Computed properties of Tl2PdHgCl6 (C2/m)

The starting structure is a calculated one from the Alexandria database (agm004932904).

Method
VASP relaxed the cell in HSE06, with PBE PAW potentials (Cl, Pd, Hg, Tl_d), a 450 eV cutoff, Gaussian smearing of 0.02 eV, 25% exact exchange screened at 0.2 1/Å, Pulay mixing, and energies, forces and stresses corrected to twice the k-points along each axis by r2SCAN's change. A copy was also relaxed with r2SCAN (VASP) and the machine-learned potential MACE-MPA-0.

Computing times, on virtual CPUs of a shared Intel Xeon server
Method | k-points | One run
HSE06 (VASP) | 2×2×2 | 6.1 min on 6 CPUs
r2SCAN (VASP) | 5×5×4 | 5.3 min on 2 CPUs
rSCAN (VASP) | 5×5×4 | 8.2 min on 2 CPUs
HLE17 (VASP) | 5×5×4 | 6 min on 2 CPUs
HSE12s (VASP) | 3×3×2 | 6.7 min on 16 CPUs
MACE-MPA-0 | n/a | under 1 s on 1 CPU
One run is the wall time to compute the 10-atom cell from scratch, at fixed geometry with those k-points, plus any analysis of its bands, orbitals and charges, which differs between methods. Semilocal runs correct the energies, forces and stresses of HSE06 (VASP) and HSE12s (VASP) for a coarse k-mesh, and a single run's time leaves them out.

Spin-orbit coupling is left out of the properties listed below, though the crystal holds Hg and Tl. The HSE06 k-mesh is coarse, which can put its gap about 0.1 eV off.

Structure
The crystal is monoclinic, C2/m (No. 12), with a = 11.820 Å, b = 7.019 Å, c = 8.326 Å, β = 114.5°. Its sites are Cl 4i (0.2128, 0, 0.100), 8j (0.0565, 0.268, 0.351); Pd 2d (0, 1/2, 1/2); Hg 2a (0, 0, 0); Tl 4i (0.2065, 0, 0.679).

Properties
Property | Method and value
Band gap (eV) | HSE06 gives 3.02, r2SCAN gives 1.61
Formation energy (eV/atom) | HSE06 gives −0.867, r2SCAN gives −0.918, MACE-MPA-0 gives −0.874
Volume per atom (Å³) | HSE06 gives 31.42, r2SCAN gives 28.86, MACE-MPA-0 gives 33.79
Harmonic-mean hole mass (m_e) | r2SCAN gives 2.09
Highest TO phonon at Γ (cm⁻¹) | MACE-MPA-0 gives 364

In HSE06 the gap is indirect; the valence edge is mainly Cl p and Pd d; the conduction edge is mainly Pd d and Cl p. The hybrid HSE12s in the program VASP disagrees on the harmonic-mean hole mass, giving 1.55 m_e.

Stability
At 0 K, PBEsol in the program VASP finds a vibration that is very soft or unstable.